Relaxed structures: KMgAgSe2

One point defect at a time was put into KMgAgSe2: Ag-on-Mg antisite; K-on-Ag antisite. The perfect cell has 30 atoms. Its lattice was held, and the atoms relaxed.

KMgAgSe2 (Cmme), relaxed in r2SCAN (VASP):
{"group": "Cmme", "cell": {"a": 6.246, "b": 14.227, "c": 6.241}, "sites": [["Ag", "4c", 0, 0, 0], ["K", "4g", 0, 0.25, 0.2403], ["Mg", "4b", 0.25, 0, 0.5], ["Se", "8m", 0, 0.1152, 0.7033]]}

KMgAgSe2 (started in Cmme), relaxed in PBEsol (VASP):
{"group": "C2/m", "cell": {"a": 6.243, "b": 14.114, "c": 6.05, "beta": 90.02}, "sites": [["Ag", "4e", 0.25, 0.25, 0], ["K", "4i", 0.2499, 0.5, 0.2317], ["Mg", "4h", 0, 0.25, 0.5], ["Se", "8j", 0.2498, 0.1311, 0.2952]]}

A neutral Ag-on-Mg antisite in KMgAgSe2 (Cmme), 30-atom cell, relaxed in r2SCAN (VASP):
{"group": "C2", "cell": {"a": 13.957, "b": 14.227, "c": 8.829, "beta": 108.39}, "sites": [["Ag", "2a", 0, 0.7509, 0], ["Ag", "4c", 0.0776, 0.7429, 0.6656], ["Ag", "4c", 0.0824, 0.2507, 0.6666], ["Ag", "4c", 0.242, 0.7556, 0.9972], ["K", "4c", 0.0071, 0.9981, 0.7498], ["K", "4c", 0.1661, 0.4969, 0.579], ["K", "4c", 0.169, 0.5024, 0.07], ["Mg", "2a", 0, 0.2515, 0], ["Mg", "4c", 0.1636, 0.7503, 0.3277], ["Mg", "4c", 0.1707, 0.2494, 0.3327], ["Se", "4c", 0.0197, 0.3645, 0.2377], ["Se", "4c", 0.0203, 0.6265, 0.2377], ["Se", "4c", 0.1545, 0.8746, 0.1097], ["Se", "4c", 0.1545, 0.139, 0.0922], ["Se", "4c", 0.1753, 0.8612, 0.5696], ["Se", "4c", 0.1828, 0.1366, 0.5683]]}

A neutral Ag-on-Mg antisite in KMgAgSe2 (Cmme), 30-atom cell, relaxed in PBEsol (VASP):
{"group": "C2", "cell": {"a": 13.614, "b": 14.114, "c": 8.696, "beta": 106.82}, "sites": [["Ag", "2a", 0, 0.7511, 0], ["Ag", "4c", 0.0749, 0.7424, 0.662], ["Ag", "4c", 0.0836, 0.2507, 0.67], ["Ag", "4c", 0.2343, 0.7555, 0.9862], ["K", "4c", 0.0093, 0.9997, 0.7462], ["K", "4c", 0.1641, 0.4967, 0.5828], ["K", "4c", 0.1727, 0.501, 0.0698], ["Mg", "2a", 0, 0.253, 0], ["Mg", "4c", 0.1638, 0.7497, 0.3242], ["Mg", "4c", 0.1701, 0.2491, 0.3349], ["Se", "4c", 0.019, 0.6234, 0.2319], ["Se", "4c", 0.0193, 0.3689, 0.2393], ["Se", "4c", 0.151, 0.8781, 0.1052], ["Se", "4c", 0.1555, 0.1371, 0.0917], ["Se", "4c", 0.174, 0.8632, 0.5675], ["Se", "4c", 0.1825, 0.1324, 0.5713]]}

A neutral Ag-on-Mg antisite in KMgAgSe2 (Cmme), 30-atom cell, relaxed in N12 (VASP):
{"group": "C2", "cell": {"a": 13.693, "b": 14.24, "c": 8.735, "beta": 106.96}, "sites": [["Ag", "2a", 0, 0.7506, 0], ["Ag", "4c", 0.0752, 0.743, 0.67], ["Ag", "4c", 0.0833, 0.2511, 0.6688], ["Ag", "4c", 0.2384, 0.7551, 0.9991], ["K", "4c", 0.0084, 0.0015, 0.7467], ["K", "4c", 0.1657, 0.4951, 0.5773], ["K", "4c", 0.171, 0.5007, 0.0668], ["Mg", "2a", 0, 0.2529, 0], ["Mg", "4c", 0.1623, 0.7492, 0.3296], ["Mg", "4c", 0.1711, 0.2501, 0.3312], ["Se", "4c", 0.0204, 0.3662, 0.2375], ["Se", "4c", 0.0215, 0.6235, 0.2332], ["Se", "4c", 0.1511, 0.8754, 0.1133], ["Se", "4c", 0.1544, 0.1398, 0.0899], ["Se", "4c", 0.1739, 0.8609, 0.5717], ["Se", "4c", 0.183, 0.1366, 0.566]]}

A neutral K-on-Ag antisite in KMgAgSe2 (Cmme), 30-atom cell, relaxed in r2SCAN (VASP):
{"group": "P-1", "cell": {"a": 8.829, "b": 9.965, "c": 9.965, "alpha": 91.1, "beta": 102.76, "gamma": 102.76}, "sites": [["Ag", "1g", 0, 0.5, 0.5], ["Ag", "2i", 0.3185, 0.6465, 0.6459], ["Ag", "2i", 0.3831, 0.1873, 0.2019], ["K", "1a", 0, 0, 0], ["K", "2i", 0.0799, 0.1703, 0.6528], ["K", "2i", 0.2387, 0.4572, 0.9947], ["K", "2i", 0.4073, 0.8339, 0.319], ["Mg", "2i", 0.0251, 0.7272, 0.749], ["Mg", "2i", 0.3291, 0.415, 0.4164], ["Mg", "2i", 0.3509, 0.8934, 0.9173], ["Se", "2i", 0.1078, 0.5347, 0.295], ["Se", "2i", 0.133, 0.7441, 0.0073], ["Se", "2i", 0.1992, 0.1523, 0.3635], ["Se", "2i", 0.2583, 0.8768, 0.647], ["Se", "2i", 0.3818, 0.1576, 0.9508], ["Se", "2i", 0.439, 0.4449, 0.6833]]}

A neutral K-on-Ag antisite in KMgAgSe2 (Cmme), 30-atom cell, relaxed in PBEsol (VASP):
{"group": "P-1", "cell": {"a": 8.696, "b": 9.805, "c": 9.805, "alpha": 92.07, "beta": 101.59, "gamma": 101.59}, "sites": [["Ag", "1g", 0, 0.5, 0.5], ["Ag", "2i", 0.3126, 0.6413, 0.6386], ["Ag", "2i", 0.3984, 0.1914, 0.2115], ["K", "1a", 0, 0, 0], ["K", "2i", 0.0784, 0.1734, 0.6558], ["K", "2i", 0.2434, 0.4534, 0.995], ["K", "2i", 0.4045, 0.839, 0.3194], ["Mg", "2i", 0.0281, 0.7241, 0.7483], ["Mg", "2i", 0.3297, 0.4122, 0.4164], ["Mg", "2i", 0.3517, 0.8911, 0.9198], ["Se", "2i", 0.11, 0.5409, 0.2933], ["Se", "2i", 0.1323, 0.739, 0.0104], ["Se", "2i", 0.1943, 0.1474, 0.362], ["Se", "2i", 0.2653, 0.8797, 0.6454], ["Se", "2i", 0.3768, 0.1587, 0.9516], ["Se", "2i", 0.4396, 0.4413, 0.6875]]}

A neutral K-on-Ag antisite in KMgAgSe2 (Cmme), 30-atom cell, relaxed in N12 (VASP):
{"group": "P-1", "cell": {"a": 8.735, "b": 9.878, "c": 9.878, "alpha": 92.24, "beta": 101.66, "gamma": 101.66}, "sites": [["Ag", "1g", 0, 0.5, 0.5], ["Ag", "2i", 0.3185, 0.6429, 0.64], ["Ag", "2i", 0.3896, 0.1889, 0.208], ["K", "1a", 0, 0, 0], ["K", "2i", 0.082, 0.1734, 0.6539], ["K", "2i", 0.239, 0.453, 0.9975], ["K", "2i", 0.4026, 0.8369, 0.315], ["Mg", "2i", 0.0317, 0.7221, 0.7467], ["Mg", "2i", 0.3278, 0.4152, 0.4165], ["Mg", "2i", 0.3538, 0.891, 0.9156], ["Se", "2i", 0.108, 0.5396, 0.2935], ["Se", "2i", 0.1364, 0.7417, 0.0046], ["Se", "2i", 0.1911, 0.1541, 0.3613], ["Se", "2i", 0.2651, 0.8779, 0.6447], ["Se", "2i", 0.378, 0.1553, 0.952], ["Se", "2i", 0.4411, 0.4413, 0.6834]]}
